Pt4NiCu5 (C2/m)

The starting structure is a calculated one from the Alexandria database (agm006077401).

How was it computed?
We optimised the atoms and lattice with plane-wave PBEsol in our DFT code, keeping the symmetry. We then ran the hybrid HSE06 (our DFT code) and r2SCAN (VASP) on the result. For comparison we relaxed it with the machine-learned potential SevenNet-l3i5.

Computing times, on virtual CPUs of a shared AMD EPYC server
Method | k-points | One run
PBEsol (our DFT code) | 9×9×6 | 82 s on 4 CPUs
r2SCAN (VASP) | 9×9×6 | not given
HSE06 (our DFT code) | 9×9×6 | 1.9 min on 16 CPUs
SevenNet-l3i5 | n/a | under 1 s on 1 CPU
PBEsol+DMFT (w2dynamics) | 10×8×10 | not given
One run is the wall time to compute the 10-atom cell from scratch, at fixed geometry with those k-points, plus any analysis of its bands, orbitals and charges, which differs between methods. DMFT's k-points and times are for primitive cells, which can have fewer atoms, and one run covers its bands and all the iterations of its loop.

HSE06 tends to make a metal's bands too wide and its moments too large, so a GGA is often nearer to measurement. The density of states is a broadened average over interpolated bands, and can be 20% or more from the value at the Fermi level itself. The spins were started parallel, and another order may lie lower.

Where are the atoms?
data_Pt4NiCu5
_symmetry_space_group_name_H-M 'C2/m'
_symmetry_Int_Tables_number 12
_cell_length_a 13.414
_cell_length_b 3.767
_cell_length_c 5.229
_cell_angle_alpha 90
_cell_angle_beta 103.7
_cell_angle_gamma 90
loop_
_atom_site_label
_atom_site_fract_x
_atom_site_fract_y
_atom_site_fract_z
Ni1 0 0 0
Cu1 0 0 0.5
Cu2 0.1988 0 0.6002
Cu3 0.401 0 0.2031
Pt1 0.1982 0 0.0998
Pt2 0.5952 0 0.3028

What does the calculation predict?
Property | Method and value
Formation energy (eV/atom) | PBEsol gives −0.098, SevenNet-l3i5 gives −0.138
Spin moment per atom (μB) | PBEsol gives 0.06, HSE06 gives 0.17, r2SCAN gives 0.14
Volume per atom (Å³) | PBEsol gives 12.84, SevenNet-l3i5 gives 13.29
Bulk modulus (GPa) | PBEsol gives 219, SevenNet-l3i5 gives 173
Density of states at E_F (states/eV per atom) | PBEsol gives 0.94, HSE06 gives 0.32, r2SCAN gives 0.59
Shear modulus (GPa) | PBEsol gives 67, SevenNet-l3i5 gives 54

It has no band gap in PBEsol, and the states at the Fermi level are mainly Pt d, Ni d and Cu d. It has none in HSE06 either. Dynamical mean-field theory (PBEsol+DMFT in w2dynamics; U = 8.5 eV and J = 0.93 eV on Ni d) describes the paramagnet at 600 K. Such results depend on U and J. The paramagnet is a Fermi liquid. It has a mass enhancement of 1.3 and no large unscreened d moment.

What is known of its stability?
At 0 K, PBEsol finds no imaginary vibration at the zone centre.